Relaxed structures: In2GaP2As

In In2GaP2As, every In atom was replaced by Al or Sb. Each began in the structure of In2GaP2As, and the atoms and the lattice relaxed within its symmetry.

In2GaP2As (I-4m2), relaxed in PBE+D3(BJ) (CP2K):
{"group": "I-4m2", "cell": {"a": 4.112, "c": 17.608}, "sites": [["As", "2c", 0, 0.5, 0.25], ["Ga", "2b", 0, 0, 0.5], ["In", "4e", 0, 0, 0.1586], ["P", "4f", 0, 0.5, 0.5726]]}

Al2GaP2As (I-4m2), relaxed in PBE+D3(BJ) (CP2K):
{"group": "I-4m2", "cell": {"a": 3.909, "c": 16.593}, "sites": [["Al", "4e", 0, 0, 0.1627], ["As", "2c", 0, 0.5, 0.25], ["Ga", "2b", 0, 0, 0.5], ["P", "4f", 0, 0.5, 0.582]]}

Sb2GaP2As (I-4m2), unstable to distortion according to a learned potential, relaxed in PBE+D3(BJ) (CP2K):
{"group": "I-4m2", "cell": {"a": 3.876, "c": 20.786}, "sites": [["As", "2c", 0, 0.5, 0.25], ["Ga", "2b", 0, 0, 0.5], ["P", "4f", 0, 0.5, 0.5654], ["Sb", "4e", 0, 0, 0.1521]]}

Sb2GaP2As (I-4m2), held on the lattice of In2GaP2As, relaxed in PBEsol (VASP):
{"group": "I-4m2", "cell": {"a": 4.094, "c": 17.472}, "sites": [["As", "2c", 0, 0.5, 0.25], ["Ga", "2b", 0, 0, 0.5], ["P", "4f", 0, 0.5, 0.5606], ["Sb", "4e", 0, 0, 0.147]]}

Sb2GaP2As (I-4m2), held on the lattice of In2GaP2As, relaxed in PBE+D3(BJ) (CP2K):
{"group": "I-4m2", "cell": {"a": 4.115, "c": 17.58}, "sites": [["As", "2c", 0, 0.5, 0.25], ["Ga", "2b", 0, 0, 0.5], ["P", "4f", 0, 0.5, 0.561], ["Sb", "4e", 0, 0, 0.1475]]}
